Relaxed structures: Mg2GeSiP4

In Mg2GeSiP4 at 10 GPa, every Ge atom was replaced by Zr, Hf or Pb. Each began in the structure of Mg2GeSiP4, and the atoms and the lattice relaxed at 10 GPa within its symmetry.

Mg2ZrSiP4 (I-4), at 10 GPa, relaxed in PBEsol (VASP):
{"group": "I-4", "cell": {"a": 6.758, "c": 5.431}, "sites": [["Mg", "2a", 0, 0, 0], ["Mg", "2c", 0, 0.5, 0.25], ["P", "8g", 0.2381, 0.7618, 0.5001], ["Si", "2b", 0, 0, 0.5], ["Zr", "2d", 0, 0.5, 0.75]]}

Mg2HfSiP4 (I-4), at 10 GPa, relaxed in PBEsol (VASP):
{"group": "I-4", "cell": {"a": 6.727, "c": 5.445}, "sites": [["Hf", "2d", 0, 0.5, 0.75], ["Mg", "2a", 0, 0, 0], ["Mg", "2c", 0, 0.5, 0.25], ["P", "8g", 0.2383, 0.7616, 0.5002], ["Si", "2b", 0, 0, 0.5]]}

Mg2PbSiP4 (I-4), at 10 GPa, relaxed in PBEsol (VASP):
{"group": "I-4", "cell": {"a": 5.68, "c": 10.225}, "sites": [["Mg", "2a", 0, 0, 0], ["Mg", "2d", 0, 0.5, 0.75], ["P", "8g", 0.2232, 0.2383, 0.6119], ["Pb", "2c", 0, 0.5, 0.25], ["Si", "2b", 0, 0, 0.5]]}

Mg2PbSiP4 (I-4), at 10 GPa, relaxed in r2SCAN+rVV10 (VASP):
{"group": "I-4", "cell": {"a": 5.635, "c": 10.49}, "sites": [["Mg", "2a", 0, 0, 0], ["Mg", "2d", 0, 0.5, 0.75], ["P", "8g", 0.2208, 0.24, 0.6118], ["Pb", "2c", 0, 0.5, 0.25], ["Si", "2b", 0, 0, 0.5]]}
